Relaxed structures: Ba2PdZn3Ga4

One point defect at a time was put into Ba2PdZn3Ga4: Ga vacancy (site 1 of 3); Ga vacancy (site 2 of 3); Ba vacancy. The perfect cell has 30 atoms. Its lattice was held, and the atoms relaxed.

Ba2PdZn3Ga4 (P-4m2), relaxed in r2SCAN:
{"group": "P-4m2", "cell": {"a": 4.533, "c": 10.636}, "sites": [["Ba", "2g", 0, 0.5, 0.7523], ["Ga", "1c", 0.5, 0.5, 0.5], ["Ga", "1d", 0, 0, 0.5], ["Ga", "2g", 0, 0.5, 0.1136], ["Pd", "1a", 0, 0, 0], ["Zn", "1b", 0.5, 0.5, 0], ["Zn", "2g", 0, 0.5, 0.3715]]}

Ba2PdZn3Ga4 (P-4m2), relaxed in PBEsol:
{"group": "P-4m2", "cell": {"a": 4.491, "c": 10.469}, "sites": [["Ba", "2g", 0, 0.5, 0.7528], ["Ga", "1c", 0.5, 0.5, 0.5], ["Ga", "1d", 0, 0, 0.5], ["Ga", "2g", 0, 0.5, 0.116], ["Pd", "1a", 0, 0, 0], ["Zn", "1b", 0.5, 0.5, 0], ["Zn", "2g", 0, 0.5, 0.3699]]}

A neutral Ga vacancy (site 1 of 3) in Ba2PdZn3Ga4 (P-4m2), 30-atom cell, relaxed in r2SCAN:
{"group": "C222", "cell": {"a": 6.41, "b": 19.231, "c": 10.636}, "sites": [["Ba", "4k", 0.25, 0.25, 0.7645], ["Ba", "8l", 0.2421, 0.419, 0.2601], ["Ga", "2d", 0, 0, 0.5], ["Ga", "4h", 0, 0.1813, 0.5], ["Ga", "4h", 0, 0.3276, 0.5], ["Ga", "4k", 0.25, 0.25, 0.1039], ["Ga", "8l", 0.249, 0.0805, 0.8807], ["Pd", "2a", 0, 0, 0], ["Pd", "4g", 0, 0.3385, 0], ["Zn", "2b", 0, 0.5, 0], ["Zn", "4g", 0, 0.1583, 0], ["Zn", "4k", 0.25, 0.25, 0.3583], ["Zn", "8l", 0.2336, 0.0899, 0.6143]]}

A neutral Ga vacancy (site 1 of 3) in Ba2PdZn3Ga4 (P-4m2), 30-atom cell, relaxed in PBEsol:
{"group": "C222", "cell": {"a": 6.351, "b": 19.053, "c": 10.469}, "sites": [["Ba", "4k", 0.25, 0.25, 0.7661], ["Ba", "8l", 0.2421, 0.4185, 0.2605], ["Ga", "2d", 0, 0, 0.5], ["Ga", "4h", 0, 0.1804, 0.5], ["Ga", "4h", 0, 0.3272, 0.5], ["Ga", "4k", 0.25, 0.25, 0.1022], ["Ga", "8l", 0.2485, 0.0797, 0.8752], ["Pd", "2a", 0, 0, 0], ["Pd", "4g", 0, 0.3408, 0], ["Zn", "2b", 0, 0.5, 0], ["Zn", "4g", 0, 0.1559, 0], ["Zn", "4k", 0.25, 0.25, 0.3556], ["Zn", "8l", 0.2364, 0.0894, 0.6165]]}

A neutral Ga vacancy (site 2 of 3) in Ba2PdZn3Ga4 (P-4m2), 30-atom cell, relaxed in r2SCAN:
{"group": "C222", "cell": {"a": 6.41, "b": 19.231, "c": 10.636}, "sites": [["Ba", "4k", 0.25, 0.25, 0.7641], ["Ba", "8l", 0.2455, 0.0813, 0.2601], ["Ga", "2c", 0, 0.5, 0.5], ["Ga", "4h", 0, 0.1723, 0.5], ["Ga", "4h", 0, 0.3189, 0.5], ["Ga", "4k", 0.25, 0.25, 0.1046], ["Ga", "8l", 0.2489, 0.4194, 0.8812], ["Pd", "2a", 0, 0, 0], ["Pd", "4g", 0, 0.339, 0], ["Zn", "2b", 0, 0.5, 0], ["Zn", "4g", 0, 0.1592, 0], ["Zn", "4k", 0.25, 0.25, 0.3586], ["Zn", "8l", 0.2354, 0.4101, 0.6147]]}

A neutral Ga vacancy (site 2 of 3) in Ba2PdZn3Ga4 (P-4m2), 30-atom cell, relaxed in PBEsol:
{"group": "C222", "cell": {"a": 6.351, "b": 19.053, "c": 10.469}, "sites": [["Ba", "4k", 0.25, 0.25, 0.7663], ["Ba", "8l", 0.2461, 0.0819, 0.2611], ["Ga", "2c", 0, 0.5, 0.5], ["Ga", "4h", 0, 0.1729, 0.5], ["Ga", "4h", 0, 0.3195, 0.5], ["Ga", "4k", 0.25, 0.25, 0.1018], ["Ga", "8l", 0.2495, 0.4207, 0.8749], ["Pd", "2a", 0, 0, 0], ["Pd", "4g", 0, 0.3418, 0], ["Zn", "2b", 0, 0.5, 0], ["Zn", "4g", 0, 0.156, 0], ["Zn", "4k", 0.25, 0.25, 0.3554], ["Zn", "8l", 0.2383, 0.4106, 0.6165]]}

A neutral Ba vacancy in Ba2PdZn3Ga4 (P-4m2), 30-atom cell, relaxed in r2SCAN:
29
Lattice="4.5327 4.5327 0 -4.5327 9.0654 0 0 0 10.6359" pbc="T T T"
Zn -2.266 6.799 0.035
Pd 0 9.065 0.031
Pd -0.005 0.15 0.07
Zn 2.051 2.251 0.092
Pd 0.005 4.383 0.07
Zn 2.482 6.814 0.092
Ga -2.259 4.536 1.253
Ga 2.266 4.533 1.255
Ga -2.273 9.062 1.253
Ba 0.041 6.764 2.647
Ba -0.041 11.367 2.647
Zn -2.267 4.536 3.881
Zn -2.266 9.062 3.881
Zn 2.266 4.533 3.953
Ga 0.046 0.182 5.237
Ga 2.08 2.214 5.237
Ga -0.046 4.351 5.237
Ga 2.453 6.851 5.237
Ga -2.266 6.799 5.269
Ga 0 9.065 5.274
Zn 0.045 6.748 6.554
Zn -0.045 11.383 6.554
Zn 0 2.266 6.769
Ba 2.266 4.533 7.976
Ba -2.208 9.026 8.022
Ba 2.208 9.105 8.022
Ga 0 2.266 9.295
Ga 0.072 6.704 9.583
Ga -0.072 11.427 9.583

A neutral Ba vacancy in Ba2PdZn3Ga4 (P-4m2), 30-atom cell, relaxed in PBEsol:
29
Lattice="4.4908 4.4908 0 -4.4908 8.9815 0 0 0 10.4687" pbc="T T T"
Zn -2.245 6.736 0.013
Pd 0 8.982 0.016
Pd -0.01 0.154 0.056
Zn 2.023 2.238 0.083
Pd 0.01 4.337 0.056
Zn 2.467 6.744 0.083
Ga -2.232 4.493 1.239
Ga -2.259 8.979 1.239
Ga 2.245 4.491 1.256
Ba 0.025 6.716 2.58
Ba -0.025 11.247 2.58
Zn -2.236 8.969 3.823
Zn 2.236 8.994 3.823
Zn 2.245 4.491 3.863
Ga 0.039 0.102 5.165
Ga 2.141 2.202 5.164
Ga -0.039 4.389 5.165
Ga -2.245 6.736 5.217
Ga 2.349 6.779 5.164
Ga 0 8.982 5.216
Zn 0 2.245 6.598
Zn 0.024 6.705 6.558
Zn -0.024 11.258 6.558
Ba 2.245 4.491 7.841
Ba -2.201 8.956 7.907
Ba 2.201 9.007 7.907
Ga 0 2.245 9.1
Ga 0.079 6.641 9.389
Ga -0.079 11.322 9.389
